InB4N4P (R3m)

This crystal was built from AlB4N4P (R3m; itself made from BN by substitution) by replacing Al by In.

PBE: plane-wave DFT (VASP), gave the structure
PET-OMat-S: machine-learned potential, relaxed for itself

Computing times, on virtual CPUs of a shared server
Method | k-points | One run
PBE (VASP) | 12×12×12 | 4.7 min on 2 CPUs
PET-OMat-S | n/a | under 1 s on 1 CPU
One run is the wall time to compute the 10-atom cell from scratch, at fixed geometry with those k-points, plus any analysis of its bands, orbitals and charges, which differs between methods.

An atom moved by 0.9 Å as the cell relaxed, so its bonds may not be those that it was built with. The cell's proportions changed by 24% as it relaxed. A machine-learned potential finds that this structure, once disturbed, distorts and gains at least 136 meV per atom. The density of states is a broadened average over interpolated bands, and can be 20% or more from the value at the Fermi level itself. The formation energy's elemental references include orthorhombic P.

The crystal is trigonal (R3m). Its primitive cell in extended XYZ format, in Å:
10
Lattice="-1.3567 -2.3498 0 1.3567 -2.3498 0 0 -1.5666 13.8672" pbc="T T T"
B 0 -1.567 13.255
B 0 -3.133 11.168
B 0 -4.7 9.063
B 0 -3.133 2.511
N 0 -3.133 12.797
N 0 -4.7 10.705
N 0 -1.567 8.629
N 0 -3.133 3.877
In 0 -1.567 6.292
P 0 -4.7 1.441

At 0 K, PET-OMat-S finds no imaginary vibration at the zone centre.

Method | Formation energy (eV/atom) | Volume per atom (Å³) | Bulk modulus (GPa) | Density of states at E_F (states/eV per atom)
PBE | −0.179 | 8.84 | n/a | 0.12
PET-OMat-S | −0.232 | 8.68 | 205 | n/a

It has no band gap in PBE, and the states at the Fermi level are mainly N p. Local-orbital LDA in the program SIESTA disagrees on the formation energy, giving −0.673 eV/atom. The tight-binding model GFN1-xTB has no result, as its cell changes shape by over a third as it relaxes.